Orthorhombic HfTaSi from first principles

This crystal was derived from HfMoSi (Pnma) by replacing Mo by Ta.

Method
GPAW relaxed the cell in PBE, with GPAW's PBE PAW data sets, plane waves to 500 eV, Gaussian smearing of 0.1 eV. That geometry also served for LAK (VASP). A copy was also relaxed with the machine-learned potential MACE-MPA-0.

Computing times, on virtual CPUs of a shared server
Method | k-points | One run
PBE (GPAW) | 5×10×4 | 3.4 min on 6 CPUs
LAK (VASP) | 5×10×4 | not given
MACE-MPA-0 | n/a | under 1 s on 1 CPU
One run is the wall time to compute the 12-atom cell from scratch, at fixed geometry with those k-points, plus any analysis of its bands, orbitals and charges, which differs between methods.

The density of states is a broadened average over interpolated bands, and can be 20% or more from the value at the Fermi level itself.

Structure
Orthorhombic, Pnma (No. 62), with a = 6.985 Å, b = 3.618 Å, c = 8.438 Å
Si 4c (0.245, 3/4, 0.141)
Ta 4c (0.134, 1/4, 0.940)
Hf 4c (0.042, 1/4, 0.333)

Properties
Property | PBE | MACE-MPA-0 | LAK
Formation energy (eV/atom) | −0.693 | −0.698 | n/a
Volume per atom (Å³) | 17.77 | 17.45 | n/a
Bulk modulus (GPa) | n/a | 183 | n/a
Density of states within 0.4 eV of E_F (states/eV per atom) | 0.51 | n/a | 0.44

It has no band gap in PBE, and the states at the Fermi level are mainly Ta d and Hf d.

Stability
At 0 K, MACE-MPA-0 finds no imaginary vibration in a supercell of 48 atoms.